Relaxed structures: NdTe3

In NdTe3, every Te atom was replaced by S or Se. Each began in the structure of NdTe3, and the atoms and the lattice relaxed within its symmetry.

NdTe3 (Cmcm), spin-polarized, relaxed in rev-vdW-DF2 (VASP):
{"group": "Cmcm", "cell": {"a": 4.382, "b": 25.853, "c": 4.368}, "sites": [["Nd", "4c", 0, 0.1701, 0.75], ["Te", "4c", 0, 0.0709, 0.25], ["Te", "4c", 0, 0.2965, 0.75], ["Te", "4c", 0, 0.4287, 0.25]]}

NdTe3 (Cmcm), spin-polarized, relaxed in BEEF-vdW (VASP):
{"group": "Cmcm", "cell": {"a": 4.438, "b": 26.762, "c": 4.424}, "sites": [["Nd", "4c", 0, 0.1714, 0.25], ["Te", "4c", 0, 0.0731, 0.75], ["Te", "4c", 0, 0.2958, 0.25], ["Te", "4c", 0, 0.4266, 0.75]]}

NdTe3 (Cmcm), spin-polarized, relaxed in r2SCAN+D3(BJ) (VASP):
{"group": "Cmcm", "cell": {"a": 4.371, "b": 26.133, "c": 4.344}, "sites": [["Nd", "4c", 0, 0.1705, 0.25], ["Te", "4c", 0, 0.0714, 0.75], ["Te", "4c", 0, 0.2957, 0.25], ["Te", "4c", 0, 0.4282, 0.75]]}

NdS3 (Cmcm), spin-polarized, unstable to distortion according to a learned potential, relaxed in BEEF-vdW (VASP):
{"group": "Cmcm", "cell": {"a": 3.794, "b": 24.429, "c": 3.794}, "sites": [["Nd", "4c", 0, 0.1712, 0.25], ["S", "4c", 0, 0.0754, 0.75], ["S", "4c", 0, 0.2949, 0.25], ["S", "4c", 0, 0.4245, 0.75]]}

NdSe3 (Cmcm), held on the lattice of NdTe3, spin-polarized, relaxed in rev-vdW-DF2 (VASP):
{"group": "Cmcm", "cell": {"a": 4.382, "b": 25.866, "c": 4.368}, "sites": [["Nd", "4c", 0, 0.1791, 0.25], ["Se", "4c", 0, 0.091, 0.75], ["Se", "4c", 0, 0.2939, 0.25], ["Se", "4c", 0, 0.4089, 0.75]]}

NdSe3 (Cmcm), held on the lattice of NdTe3, spin-polarized, relaxed in BEEF-vdW (VASP):
{"group": "Cmcm", "cell": {"a": 4.438, "b": 26.756, "c": 4.424}, "sites": [["Nd", "4c", 0, 0.1805, 0.75], ["Se", "4c", 0, 0.0923, 0.25], ["Se", "4c", 0, 0.2929, 0.75], ["Se", "4c", 0, 0.4076, 0.25]]}
